Relaxed structures: MoP

Films of MoP with (11-20) faces were cut to different thicknesses. Each has the bulk's composition, and bare surfaces. The in-plane lattice was held at the bulk's, and all atoms relaxed.

The (11-20) surface of MoP (P-6m2), 8.0 Å film, relaxed in PBEsol (Quantum ESPRESSO):
10
Lattice="5.5531 0 0 0 3.1694 0 0 0 19.4179" pbc="T T F"
P 0.875 1.585 6.393
Mo 2.658 0 6.72
Mo 0.059 0 8.131
P 3.755 1.585 8.091
Mo 2.832 0 9.709
P 0.985 1.585 9.709
Mo 0.059 0 11.286
P 3.755 1.585 11.326
Mo 2.658 0 12.698
P 0.875 1.585 13.024
